Relaxed structures: Ni3N

In Ni3N, every Ni atom was replaced by Fe, Co or Pt. Each began in the structure of Ni3N, and the atoms and the lattice relaxed within its symmetry.

Ni3N (P6322), relaxed in AM05 (Quantum ESPRESSO):
{"group": "P6_322", "cell": {"a": 4.537, "c": 4.235}, "sites": [["N", "2c", "1/3", "2/3", 0.25], ["Ni", "6g", 0, 0.3289, 0]]}

Pt3N (P6322), unstable to distortion according to a learned potential, relaxed in AM05 (Quantum ESPRESSO):
{"group": "P6_322", "cell": {"a": 5.158, "c": 4.632}, "sites": [["N", "2c", "1/3", "2/3", 0.25], ["Pt", "6g", 0, 0.3182, 0]]}

Pt3N (P6322), unstable to distortion according to a learned potential, relaxed in r2SCAN (VASP):
{"group": "P6_322", "cell": {"a": 5.243, "c": 4.625}, "sites": [["N", "2c", "1/3", "2/3", 0.25], ["Pt", "6g", 0, 0.3169, 0]]}

Pt3N (P6322), held on the lattice of Ni3N, relaxed in PBEsol (VASP):
{"group": "P6_322", "cell": {"a": 4.549, "c": 4.243}, "sites": [["N", "2c", "1/3", "2/3", 0.25], ["Pt", "6g", 0, 0.3155, 0]]}
